Relaxed structures from a DFT study of As on Al's site in AlSb (F-43m); neutral

They can include metastable forms, forms that only their symmetry keeps from distorting, and reference structures, such as a clean host or a free molecule. Many lattices were held, and may come from another functional.

A supercell with the defect (31 Al, 1 As and 32 Sb atoms), relaxed in r2SCAN:
64
Lattice="0 12.3673 0 -12.3673 0 0 0 0 12.3673" pbc="T T T"
Al -6.189 0.009 0.01
Al -3.107 3.109 0.013
Al -0.004 6.199 0.009
Al -9.26 9.251 -0.001
Al -3.107 9.273 0.001
Sb -7.727 4.637 1.543
Sb -4.64 7.712 1.538
Sb -7.727 10.807 1.541
Sb -10.757 1.599 1.599
Sb -4.646 1.559 1.557
Sb -1.549 4.648 1.55
Sb -10.826 7.742 1.557
Sb -1.612 10.772 1.618
Al -3.11 0.017 3.113
Al -6.191 3.099 3.104
Al -0.012 3.095 3.093
Al -9.281 6.177 3.085
Al -3.096 6.185 3.1
Al -6.181 9.259 3.084
Al 0.001 9.273 3.117
Al -9.265 12.346 3.098
Sb -7.725 1.529 4.636
Sb -1.551 1.557 4.648
Sb -10.819 4.625 4.629
Sb -7.733 7.719 4.63
Sb -1.544 7.718 4.649
Sb -4.639 10.804 4.632
Sb -4.643 4.645 4.651
Sb -10.825 10.828 4.653
Al -0.003 0.012 6.193
Al -9.273 3.081 6.172
Al -3.093 3.103 6.195
Al -12.359 6.171 6.175
Al -6.187 6.191 6.195
Al -9.272 9.269 6.179
Al -3.09 9.271 6.185
Al -6.176 12.353 6.172
Sb -4.639 1.534 7.715
Sb -10.824 1.56 7.736
Sb -7.731 4.624 7.723
Sb -1.546 4.655 7.732
Sb -10.815 7.713 7.714
Sb -4.641 7.74 7.741
Sb -7.718 10.813 7.715
Sb -1.546 10.821 7.729
Al -9.257 0.004 9.247
Al -12.362 3.117 9.273
Al -6.179 3.08 9.264
Al -9.272 6.176 9.268
Al -3.092 6.193 9.282
Al -6.187 9.282 9.286
Al -0.002 9.254 9.25
Al -3.104 12.359 9.267
Sb -10.743 10.743 10.736
Sb -7.728 1.541 10.812
Sb -1.611 1.614 10.763
Sb -4.641 4.632 10.808
Sb -10.824 4.654 10.831
Sb -7.722 7.711 10.817
Sb -1.547 7.743 10.826
Sb -4.644 10.832 10.833
Al -9.263 3.102 12.351
Al -6.18 6.169 12.359
As -12.361 12.356 12.354

A supercell with the defect (107 Al, 1 As and 108 Sb atoms), relaxed in r2SCAN:
216
Lattice="0 18.5509 0 -18.5509 0 0 0 0 18.5509" pbc="T T T"
Al -6.191 0.014 0.005
Al -15.445 3.093 0.005
Al -9.277 3.1 0.009
Al -3.119 3.125 0.018
Al -12.356 6.192 0.002
Al -6.192 6.201 0.009
Al -0.001 6.184 0.003
Al -3.091 9.278 0.003
Al 0.001 12.366 -0.001
Al -15.435 15.427 -0.001
Al -9.274 15.453 -0.001
Al -12.361 18.537 -0.001
Sb -10.822 1.542 1.545
Sb -13.9 4.646 1.546
Sb -17.005 7.73 1.547
Sb -13.914 10.819 1.543
Sb -7.729 10.822 1.545
Sb -1.546 10.825 1.548
Sb -17.004 13.911 1.546
Sb -10.82 13.898 1.537
Sb -4.637 13.919 1.535
Sb -13.911 16.991 1.544
Sb -7.731 17.006 1.544
Sb -16.944 1.611 1.642
Sb -4.652 1.565 1.556
Sb -7.737 4.654 1.556
Sb -1.553 4.653 1.559
Sb -10.819 7.744 1.55
Sb -4.641 7.744 1.557
Sb -1.602 16.969 1.603
Al -3.105 0.034 3.107
Al -12.364 3.09 3.092
Al -6.194 3.11 3.104
Al -0.011 3.121 3.12
Al -15.456 6.185 3.089
Al -9.279 6.2 3.101
Al -3.097 6.2 3.105
Al -12.369 9.281 3.095
Al -6.182 9.291 3.1
Al 0 9.278 3.092
Al -15.458 12.364 3.091
Al -9.272 12.367 3.09
Al -3.087 12.383 3.088
Al -12.363 15.445 3.085
Al -18.532 15.464 3.1
Al -6.174 15.47 3.087
Al -15.433 18.539 3.114
Al -9.276 18.549 3.093
Sb -7.734 1.548 4.64
Sb -10.821 4.64 4.638
Sb -13.913 7.73 4.638
Sb -7.731 7.747 4.646
Sb -1.549 7.746 4.649
Sb -17.006 10.822 4.639
Sb -10.82 10.824 4.639
Sb -4.635 10.843 4.639
Sb -13.914 13.91 4.638
Sb -7.722 13.92 4.627
Sb -1.541 13.928 4.64
Sb -10.821 16.992 4.631
Sb -4.642 17.023 4.643
Sb -13.897 1.546 4.653
Sb -1.551 1.564 4.654
Sb -17.005 4.66 4.653
Sb -4.645 4.654 4.65
Sb -17.001 17.013 4.653
Al -6.188 0.01 6.192
Al 0.001 0.015 6.191
Al -15.458 3.097 6.181
Al -9.277 3.095 6.185
Al -3.099 3.11 6.198
Al -12.367 6.184 6.182
Al -6.189 6.201 6.194
Al 0.001 6.204 6.196
Al -15.459 9.276 6.182
Al -9.276 9.288 6.193
Al -3.095 9.295 6.188
Al -12.367 12.366 6.184
Al -6.181 12.384 6.185
Al 0 12.373 6.182
Al -15.456 15.456 6.188
Al -9.271 15.455 6.179
Al -3.087 15.478 6.183
Al -12.355 18.542 6.186
Sb -10.82 1.544 7.729
Sb -17.005 1.561 7.735
Sb -4.643 1.557 7.739
Sb -13.913 4.638 7.729
Sb -7.731 4.642 7.731
Sb -1.549 4.657 7.738
Sb -17.003 7.742 7.74
Sb -10.82 7.728 7.729
Sb -4.641 7.75 7.736
Sb -13.912 10.818 7.728
Sb -7.728 10.839 7.733
Sb -1.549 10.838 7.734
Sb -17.005 13.913 7.732
Sb -10.82 13.912 7.727
Sb -4.634 13.932 7.727
Sb -13.913 17.004 7.731
Sb -7.73 17.003 7.727
Sb -1.545 17.021 7.735
Al -15.461 0.002 9.273
Al -3.097 0.008 9.281
Al -12.372 3.086 9.271
Al -6.191 3.098 9.282
Al -0.007 3.101 9.278
Al -15.462 6.179 9.274
Al -9.278 6.182 9.277
Al -3.098 6.199 9.281
Al -12.372 9.265 9.274
Al -6.188 9.291 9.283
Al -0.006 9.283 9.272
Al -15.463 12.358 9.272
Al -9.28 12.37 9.281
Al -3.097 12.381 9.276
Al -12.37 15.452 9.271
Al -6.186 15.464 9.276
Al -0.002 15.462 9.274
Al -9.279 18.545 9.266
Sb -13.915 1.542 10.822
Sb -7.74 1.539 10.811
Sb -1.546 1.549 10.825
Sb -17.006 4.637 10.825
Sb -10.82 4.622 10.817
Sb -4.638 4.641 10.822
Sb -13.91 7.711 10.822
Sb -7.729 7.728 10.82
Sb -1.551 7.746 10.823
Sb -17 10.804 10.818
Sb -10.82 10.806 10.816
Sb -4.64 10.838 10.827
Sb -13.911 13.898 10.815
Sb -7.729 13.914 10.822
Sb -1.545 13.915 10.823
Sb -17.003 17.003 10.82
Sb -10.816 16.993 10.81
Sb -4.638 17.005 10.822
Al -6.195 -0.001 12.356
Al -15.467 3.081 12.371
Al -9.274 3.084 12.367
Al -3.091 3.097 12.369
Al -12.368 6.162 12.366
Al -6.184 6.185 12.368
Al -0.003 6.193 12.359
Al -15.458 9.256 12.366
Al -9.276 9.267 12.368
Al -3.098 9.285 12.37
Al -18.548 12.353 12.353
Al -12.367 12.35 12.36
Al -6.185 12.376 12.375
Al -15.454 15.451 12.358
Al -9.275 15.456 12.367
Al -3.092 15.46 12.368
Al -12.355 18.546 12.353
Al -0.001 18.547 12.365
Sb -17.012 1.535 13.923
Sb -10.821 1.541 13.913
Sb -4.655 1.55 13.896
Sb -13.916 4.62 13.918
Sb -7.729 4.635 13.91
Sb -1.546 4.652 13.908
Sb -17.004 7.717 13.919
Sb -10.822 7.711 13.907
Sb -4.638 7.731 13.913
Sb -13.912 10.803 13.907
Sb -7.729 10.817 13.911
Sb -1.545 10.822 13.914
Sb -17 13.894 13.894
Sb -10.82 13.898 13.902
Sb -4.639 13.922 13.923
Sb -13.897 16.997 13.893
Sb -7.732 17.005 13.914
Sb -1.547 17.005 13.914
Al -3.115 0.001 15.438
Al -15.456 12.356 15.45
Al -12.363 15.447 15.448
Al -0.004 15.431 15.432
Al -15.442 18.539 15.441
Al -9.273 0.001 15.463
Al -12.369 3.08 15.466
Al -6.182 3.097 15.46
Al -0.005 3.1 15.453
Al -15.461 6.167 15.465
Al -9.274 6.177 15.459
Al -3.093 6.189 15.462
Al -12.366 9.258 15.452
Al -6.184 9.274 15.459
Al 0.001 9.272 15.458
Al -9.274 12.361 15.455
Al -3.093 12.366 15.459
Al -6.187 15.466 15.465
Sb -16.933 16.908 16.931
Sb -13.915 1.528 17.01
Sb -7.734 1.559 17.009
Sb -1.641 1.617 16.953
Sb -17.009 4.624 17.016
Sb -10.823 4.635 17.006
Sb -4.653 4.659 17.01
Sb -13.915 7.721 17.004
Sb -7.733 7.73 17.003
Sb -1.546 7.731 17.008
Sb -17.004 10.819 17.003
Sb -10.816 10.804 16.993
Sb -4.638 10.819 17.004
Sb -13.898 13.89 16.995
Sb -7.73 13.909 17.003
Sb -1.545 13.911 17.003
Sb -10.818 16.992 16.997
Sb -4.646 17.022 17.007
As -18.54 0.007 18.542
Al -15.458 9.272 18.548
Al -9.271 9.277 18.548
Al -12.357 12.347 18.539
Al -6.184 12.365 18.548
Al -3.098 15.462 18.532

A supercell with the defect (31 Al, 1 As and 32 Sb atoms), relaxed in HSE06 with r2SCAN's correction to the forces for the k-mesh:
64
Lattice="0 12.3073 0 -12.3073 0 0 0 0 12.3073" pbc="T T T"
Al -6.159 0.007 0.004
Al -3.093 3.094 0.009
Al -6.152 6.159 0
Al -0.002 6.162 0.008
Al -9.214 9.219 0.009
Sb -4.623 1.547 1.544
Sb -7.686 4.621 1.534
Sb -1.543 4.621 1.542
Sb -10.768 7.698 1.546
Sb -4.621 7.694 1.543
Sb -7.689 10.769 1.544
Sb -10.706 1.602 1.61
Sb -1.596 10.721 1.602
Al -3.092 0.017 3.092
Al -6.157 3.086 3.082
Al -0.011 3.094 3.093
Al -9.231 6.149 3.073
Al -3.082 6.157 3.079
Al -12.298 9.226 3.095
Al -6.153 9.232 3.082
Al -9.215 12.301 3.096
Sb -7.687 1.544 4.622
Sb -1.543 1.546 4.624
Sb -10.768 4.621 4.621
Sb -4.617 4.62 4.624
Sb -7.694 7.686 4.612
Sb -1.537 7.685 4.617
Sb -10.767 10.773 4.627
Sb -4.62 10.773 4.621
Al -3.076 9.23 6.147
Al -6.153 0.005 6.153
Al 0 0.008 6.158
Al -9.23 3.081 6.154
Al -3.077 3.085 6.163
Al -12.305 6.157 6.153
Al -6.154 6.16 6.161
Al -9.226 9.228 6.154
Sb -10.771 1.548 7.696
Sb -4.625 1.545 7.689
Sb -7.697 4.621 7.697
Sb -1.537 4.629 7.692
Sb -10.772 7.694 7.688
Sb -4.612 7.7 7.698
Sb -7.685 10.768 7.684
Sb -1.544 10.772 7.686
Al -9.219 0.005 9.211
Al -12.302 3.098 9.224
Al -6.156 3.082 9.231
Al -9.235 6.163 9.232
Al -3.076 6.159 9.234
Al -6.153 9.237 9.233
Al -0.013 9.222 9.216
Al -3.097 12.301 9.214
Sb -1.609 1.603 10.704
Sb -10.706 10.705 10.705
Sb -7.695 1.537 10.762
Sb -10.771 4.626 10.777
Sb -4.621 4.624 10.768
Sb -7.686 7.691 10.767
Sb -1.541 7.699 10.776
Sb -4.621 10.777 10.775
As -12.303 0.008 12.303
Al -9.219 3.089 12.298
Al -3.09 9.228 12.305

A supercell with the defect (31 Al, 1 As and 32 Sb atoms), relaxed in PBEsol with r2SCAN's correction to the forces for the k-mesh:
64
Lattice="0 12.3379 0 -12.3379 0 0 0 0 12.3379" pbc="T T T"
Al -6.178 0.013 0.013
Al -3.102 3.106 0.022
Al -0.005 6.184 0.015
Al -9.239 9.229 0.005
Al -3.1 9.255 0.001
Sb -7.708 4.628 1.533
Sb -4.629 7.702 1.539
Sb -7.71 10.784 1.541
Sb -10.737 1.595 1.595
Sb -4.64 1.557 1.558
Sb -1.549 4.641 1.555
Sb -10.801 7.723 1.56
Sb -1.605 10.752 1.611
Al -3.102 0.022 3.106
Al -6.178 3.099 3.099
Al -0.015 3.089 3.089
Al -9.255 6.161 3.077
Al -3.087 6.182 3.1
Al -6.167 9.243 3.082
Al -12.335 9.257 3.113
Al -9.243 12.32 3.095
Sb -7.708 1.533 4.628
Sb -1.549 1.555 4.642
Sb -10.794 4.616 4.617
Sb -4.633 4.641 4.641
Sb -7.717 7.704 4.62
Sb -1.54 7.713 4.646
Sb -10.8 10.807 4.648
Sb -4.627 10.785 4.624
Al -0.005 0.016 6.184
Al -9.255 3.077 6.16
Al -3.087 3.1 6.182
Al -12.325 6.162 6.162
Al -6.173 6.183 6.183
Al -9.252 9.25 6.168
Al -3.082 9.26 6.179
Al -6.162 12.33 6.161
Sb -4.629 1.539 7.702
Sb -10.801 1.56 7.723
Sb -7.717 4.62 7.705
Sb -1.54 4.646 7.713
Sb -10.792 7.704 7.704
Sb -4.628 7.726 7.726
Sb -7.703 10.792 7.699
Sb -1.544 10.806 7.723
Al -9.239 0.006 9.229
Al -6.167 3.082 9.243
Al -9.252 6.168 9.25
Al -0.006 9.238 9.238
Al -3.1 0.001 9.254
Al -12.335 3.113 9.257
Al -3.082 6.179 9.26
Al -6.173 9.265 9.265
Sb -10.725 10.727 10.727
Sb -7.71 1.54 10.784
Sb -1.605 1.611 10.752
Sb -10.8 4.647 10.808
Sb -4.627 4.624 10.785
Sb -7.703 7.699 10.792
Sb -1.544 7.723 10.806
Sb -4.637 10.81 10.811
Al -9.243 3.095 12.319
Al -6.162 6.161 12.33
As -12.33 12.331 12.331
